Trigonal RbScCdBr6 from first principles

This crystal was modelled from RbScHgBr6 (P312) by replacing Hg by Cd.

Our DFT code relaxed the cell in r2SCAN, with our DFT code's soft PAW datasets, plane waves to 500 eV, Gaussian smearing of 0.02 eV. That geometry also served for the hybrid HSE06 (VASP). A copy was also relaxed with PBEsol (our DFT code) and the machine-learned potential MACE-MPA-0.

Computing times, on virtual CPUs of a shared Intel Xeon server
Method | k-points | One run
r2SCAN (our DFT code) | 4×4×3 | 1.9 min on 1 CPU
PBEsol (our DFT code) | 4×4×3 | 79 s on 1 CPU
LAK (VASP) | 4×4×3 | not given
N12-SX (VASP) | 2×2×2 | not given
HSE06 (VASP) | 2×2×2 | not given
HSE06+BSE (VASP) | 4×4×3 | not given
MACE-MPA-0 | n/a | under 1 s on 1 CPU
One run is the wall time to compute the 9-atom cell from scratch, at fixed geometry with those k-points, plus any analysis of its bands, orbitals and charges, which differs between methods. The time of a method with +BSE in its name includes its semilocal bands and screening, but not the run whose gap it borrows.

The formation energy's elemental references include the Br2 molecule.

The crystal is trigonal, P312 (No. 149), with a = 7.050 Å, c = 7.628 Å. Its sites are Sc 1f (2/3, 1/3, 1/2); Br 6l (0.3760, 0.0129, 0.296); Rb 1a (0, 0, 0); Cd 1d (1/3, 2/3, 1/2). Rb has 6 Br at 3.45 Å; Sc has 6 Br at 2.66 Å; Cd has 6 Br at 2.78 Å.

Band gap (eV): r2SCAN gives 3.40, HSE06 gives 4.29, PBEsol gives 2.91
Formation energy (eV/atom): r2SCAN gives −1.803, PBEsol gives −1.597, MACE-MPA-0 gives −1.637
Volume per atom (Å³): r2SCAN gives 36.49, PBEsol gives 35.51, MACE-MPA-0 gives 39.00
Mean static permittivity: r2SCAN gives 7.2, PBEsol gives 7.9
Bulk modulus (GPa): PBEsol gives 13, MACE-MPA-0 gives 10
Long-wavelength refractive index: r2SCAN gives 1.75, PBEsol gives 1.83
Shear modulus (GPa): PBEsol gives 5, MACE-MPA-0 gives 4

In r2SCAN the gap is direct; the valence edge is mainly Br p; the conduction edge is mainly Sc d. Local-orbital LDA in the program SIESTA has no result, as it relaxes the crystal to another structure. Excitons were added by the Bethe-Salpeter equation (HSE06+BSE, in VASP), on r2SCAN bands moved rigidly to the gap of HSE06. In tests, such excitons' binding energies lay 10 to 90% above those of published calculations. The ions are held still. In a polar crystal their screening weakens the real binding, at times severalfold if it is well under 1 eV. The equation's k-mesh and limited bands can put its refractive index 5% off, or 10% near the absorption edge. HSE06's gap is often 1 to 3 eV too narrow in a wide-gap crystal, and about 1 eV in a thin film, which puts the excitons too low by as much, and an index up to 15% too high. In HSE06+BSE, the lowest direct exciton's binding energy is 1.39 eV, the lowest bright exciton's energy is 2.98 eV and the mean refractive index at 589 nm is 2.01. The binding energy counts from the smallest direct gap, and that exciton is dark or weak.

At 0 K, r2SCAN finds no imaginary vibration at the zone centre.